Crystal record: Pb2FeO3 (Immm)

This crystal was derived from Pb2CuO3 (Immm; itself made from Ba2CuO3 by substitution) by replacing Cu by Fe.

How was it computed?
We optimised the atoms and lattice with plane-wave PBE in VASP, keeping the symmetry. For comparison we relaxed it with the machine-learned potential MACE-MPA-0.

Computing times, on virtual CPUs of a shared server
Method | k-points | One run
PBE (VASP) | 10×10×10 | 4.1 min on 8 CPUs
MACE-MPA-0 | n/a | under 1 s on 1 CPU
One run is the wall time to compute the 6-atom cell from scratch, at fixed geometry with those k-points, plus any analysis of its bands, orbitals and charges, which differs between methods.

A machine-learned potential finds that this structure, once disturbed, distorts and gains at least 69 meV per atom. The density of states is a broadened average over interpolated bands, and can be 20% or more from the value at the Fermi level itself. PBE often misses the gap of magnetic compounds like this one. The spins were started parallel, and another order may lie lower.

Where are the atoms?
The crystal is orthorhombic (Immm). Its primitive cell in fractional coordinates:
a, b, c = 3.688, 3.92, 7.115 Å; α, β, γ = 105.99°, 105.02°, 90°
O 0 0 0
O 0.1443 0.6443 0.2886
O 0.8557 0.3557 0.7114
Fe 0 0.5 0
Pb 0.3555 0.8555 0.7109
Pb 0.6445 0.1445 0.2891

What does the calculation predict?
Method | Formation energy (eV/atom) | Spin moment per atom (μB) | Volume per atom (Å³) | Density of states at E_F (states/eV per atom)
PBE | −0.958 | 0.52 | 15.87 | 0.37
MACE-MPA-0 | n/a | n/a | 16.25 | n/a

It has no band gap in PBE, and the states at the Fermi level are mainly Fe d.

What is known of its stability?
At 0 K, MACE-MPA-0 finds it unstable, with imaginary vibration at the zone centre (down to 150i cm⁻¹).